Relaxed structures: Ir7Pt

In Ir7Pt, one Pt atom in 4 was replaced by Co, Ga or Pd. All runs used one cell of 32 atoms, in which the atoms and the lattice relaxed.

Co substituting for Pt in Ir7Pt (Cmmm), 1 in 4, spin-polarized, relaxed in r2SCAN (VASP):
{"group": "Fmmm", "cell": {"a": 10.898, "b": 10.898, "c": 15.416}, "sites": [["Co", "4a", 0, 0, 0], ["Ir", "8d", 0.25, 0, 0.25], ["Ir", "8e", 0.25, 0.25, 0], ["Ir", "8f", 0.25, 0.25, 0.25], ["Ir", "8g", 0.2475, 0, 0], ["Ir", "8h", 0, 0.2477, 0], ["Ir", "8i", 0, 0, 0.2499], ["Ir", "32p", 0.1244, 0.1233, 0.123], ["Ir", "32p", 0.1269, 0.1253, 0.3747], ["Pt", "4b", 0, 0, 0.5], ["Pt", "8c", 0, 0.25, 0.25]]}

Co substituting for Pt in Ir7Pt (Cmmm), 1 in 4, spin-polarized, relaxed in PBEsol (VASP):
{"group": "Fmmm", "cell": {"a": 10.833, "b": 10.836, "c": 15.336}, "sites": [["Co", "4a", 0, 0, 0], ["Ir", "8d", 0.25, 0, 0.25], ["Ir", "8e", 0.25, 0.25, 0], ["Ir", "8f", 0.25, 0.25, 0.25], ["Ir", "8g", 0.247, 0, 0], ["Ir", "8h", 0, 0.2469, 0], ["Ir", "8i", 0, 0, 0.25], ["Ir", "32p", 0.1244, 0.1233, 0.123], ["Ir", "32p", 0.1267, 0.1252, 0.3748], ["Pt", "4b", 0, 0, 0.5], ["Pt", "8c", 0, 0.25, 0.25]]}

Ga substituting for Pt in Ir7Pt (Cmmm), 1 in 4, relaxed in r2SCAN (VASP):
{"group": "Fmmm", "cell": {"a": 10.919, "b": 10.924, "c": 15.429}, "sites": [["Ga", "4a", 0, 0, 0], ["Ir", "8c", 0, 0.25, 0.25], ["Ir", "8e", 0.25, 0.25, 0], ["Ir", "8f", 0.25, 0.25, 0.25], ["Ir", "8g", 0.2497, 0, 0], ["Ir", "8h", 0, 0.2496, 0], ["Ir", "8i", 0, 0, 0.2501], ["Ir", "32p", 0.1241, 0.1252, 0.1239], ["Ir", "32p", 0.1256, 0.127, 0.3744], ["Pt", "4b", 0, 0, 0.5], ["Pt", "8d", 0.25, 0, 0.25]]}

Ga substituting for Pt in Ir7Pt (Cmmm), 1 in 4, relaxed in PBEsol (VASP):
{"group": "Fmmm", "cell": {"a": 10.866, "b": 10.868, "c": 15.351}, "sites": [["Ga", "4a", 0, 0, 0], ["Ir", "8c", 0, 0.25, 0.25], ["Ir", "8e", 0.25, 0.25, 0], ["Ir", "8f", 0.25, 0.25, 0.25], ["Ir", "8g", 0.2499, 0, 0], ["Ir", "8h", 0, 0.2499, 0.5], ["Ir", "8i", 0, 0, 0.2501], ["Ir", "32p", 0.1242, 0.1254, 0.1241], ["Ir", "32p", 0.1256, 0.1269, 0.3744], ["Pt", "4b", 0, 0, 0.5], ["Pt", "8d", 0.25, 0, 0.25]]}

Pd substituting for Pt in Ir7Pt (Cmmm), 1 in 4, relaxed in r2SCAN (VASP):
{"group": "Fmmm", "cell": {"a": 10.916, "b": 10.922, "c": 15.455}, "sites": [["Ir", "8c", 0, 0.25, 0.25], ["Ir", "8e", 0.25, 0.25, 0], ["Ir", "8f", 0.25, 0.25, 0.25], ["Ir", "8g", 0.2493, 0, 0.5], ["Ir", "8h", 0, 0.249, 0.5], ["Ir", "8i", 0, 0, 0.2496], ["Ir", "32p", 0.1249, 0.1263, 0.1248], ["Ir", "32p", 0.1252, 0.1265, 0.3747], ["Pd", "4a", 0, 0, 0], ["Pt", "4b", 0, 0, 0.5], ["Pt", "8d", 0.25, 0, 0.25]]}

Pd substituting for Pt in Ir7Pt (Cmmm), 1 in 4, relaxed in PBEsol (VASP):
{"group": "Fmmm", "cell": {"a": 10.86, "b": 10.863, "c": 15.376}, "sites": [["Ir", "8c", 0, 0.25, 0.25], ["Ir", "8e", 0.25, 0.25, 0], ["Ir", "8f", 0.25, 0.25, 0.25], ["Ir", "8g", 0.2495, 0, 0.5], ["Ir", "8h", 0, 0.2492, 0.5], ["Ir", "8i", 0, 0, 0.2497], ["Ir", "32p", 0.1249, 0.1262, 0.1248], ["Ir", "32p", 0.1252, 0.1264, 0.3748], ["Pd", "4a", 0, 0, 0], ["Pt", "4b", 0, 0, 0.5], ["Pt", "8d", 0.25, 0, 0.25]]}
